Relaxed structures: CaMnRuP2

In CaMnRuP2, a fraction x of the Mn atoms was replaced by Co. Every composition used one cell of 15 atoms with 3 of these sites, and the atoms and the lattice relaxed.

CaMnRuP2 (F222), spin-polarized, relaxed in PBEsol (VASP):
{"group": "F222", "cell": {"a": 5.596, "b": 5.597, "c": 9.623}, "sites": [["Ca", "4a", 0, 0, 0], ["Mn", "4c", 0.25, 0.25, 0.25], ["P", "8g", 0, 0, 0.3666], ["Ru", "4d", 0.25, 0.25, 0.75]]}

CaCoRuP2 (F222), relaxed in PBEsol (VASP):
{"group": "F222", "cell": {"a": 5.466, "b": 5.469, "c": 9.779}, "sites": [["Ca", "4a", 0, 0, 0], ["Co", "4c", 0.25, 0.25, 0.25], ["P", "8g", 0, 0, 0.3729], ["Ru", "4d", 0.25, 0.25, 0.75]]}
